Relaxed structures: TaNbMo2

Films of TaNbMo2 were cut with (010) or (100) faces. Each has the bulk's composition, and bare surfaces. Indices refer to the conventional cell of the ordered crystal (Cmm2). The in-plane lattice was held at the bulk's, and all atoms relaxed.

The (010) surface of TaNbMo2 (Cmm2), 11.4 Å film, relaxed in r2SCAN:
20
Lattice="3.2025 0 0 0 9.0269 0 0 0 22.1598" pbc="T T F"
Ta 0 6.665 6.443
Nb 1.601 0.097 6.456
Mo 0 2.32 6.61
Mo 1.601 4.457 6.587
Ta 1.601 6.716 8.744
Nb 0 0.044 8.756
Mo 1.601 2.301 8.788
Mo 0 4.479 8.78
Nb 1.601 0.054 11.08
Mo 0 2.32 11.08
Mo 1.601 4.462 11.08
Ta 0 6.707 11.08
Nb 0 0.044 13.403
Mo 1.601 2.301 13.372
Mo 0 4.479 13.38
Ta 1.601 6.716 13.416
Mo 0 2.32 15.55
Mo 1.601 4.457 15.572
Nb 1.601 0.097 15.704
Ta 0 6.665 15.717

The (010) surface of TaNbMo2 (Cmm2), 11.4 Å film, relaxed in PBEsol:
20
Lattice="3.1813 0 0 0 8.9846 0 0 0 22.1598" pbc="T T F"
Nb 1.591 0.09 6.504
Ta 0 6.641 6.482
Mo 1.591 4.434 6.629
Mo 0 2.309 6.65
Nb 0 0.041 8.775
Mo 1.591 2.287 8.807
Mo 0 4.459 8.798
Ta 1.591 6.69 8.763
Nb 1.591 0.053 11.08
Mo 0 2.306 11.08
Mo 1.591 4.442 11.08
Ta 0 6.679 11.08
Nb 0 0.041 13.385
Mo 1.591 2.287 13.353
Mo 0 4.459 13.362
Ta 1.591 6.69 13.397
Mo 0 2.309 15.51
Mo 1.591 4.434 15.531
Nb 1.591 0.09 15.656
Ta 0 6.641 15.678

The (100) surface of TaNbMo2 (Cmm2), 9.5 Å film, relaxed in r2SCAN:
24
Lattice="9.0269 0 0 0 4.6286 0 0 0 20.9533" pbc="T T F"
Ta 6.457 0 6.521
Nb 0.332 2.314 6.491
Mo 2.102 0 6.648
Mo 4.674 2.314 6.62
Nb 0.029 0 8.03
Ta 6.744 2.314 8.041
Mo 4.436 0 8.086
Mo 2.323 2.314 8.091
Ta 6.686 0 9.631
Nb 0.071 2.314 9.637
Mo 2.287 0 9.691
Mo 4.481 2.314 9.682
Nb 0.071 0 11.316
Mo 4.481 0 11.271
Mo 2.287 2.314 11.262
Ta 6.686 2.314 11.322
Mo 2.323 0 12.863
Ta 6.744 0 12.912
Nb 0.029 2.314 12.923
Mo 4.436 2.314 12.867
Mo 4.674 0 14.333
Mo 2.102 2.314 14.306
Ta 6.457 2.314 14.432
Nb 0.332 0 14.462

The (100) surface of TaNbMo2 (Cmm2), 9.5 Å film, relaxed in PBEsol:
24
Lattice="8.9846 0 0 0 4.5799 0 0 0 20.9533" pbc="T T F"
Ta 6.43 0 6.538
Nb 0.326 2.29 6.518
Mo 2.116 0 6.68
Mo 4.621 2.29 6.657
Nb 0.028 0 8.045
Mo 4.41 0 8.103
Mo 2.316 2.29 8.109
Ta 6.718 2.29 8.05
Ta 6.663 0 9.629
Nb 0.065 2.29 9.635
Mo 2.273 0 9.697
Mo 4.465 2.29 9.689
Nb 0.065 0 11.318
Mo 4.465 0 11.264
Mo 2.273 2.29 11.256
Ta 6.663 2.29 11.325
Mo 2.316 0 12.844
Ta 6.718 0 12.903
Nb 0.028 2.29 12.909
Mo 4.41 2.29 12.85
Mo 4.621 0 14.296
Mo 2.116 2.29 14.273
Nb 0.326 0 14.436
Ta 6.43 2.29 14.415
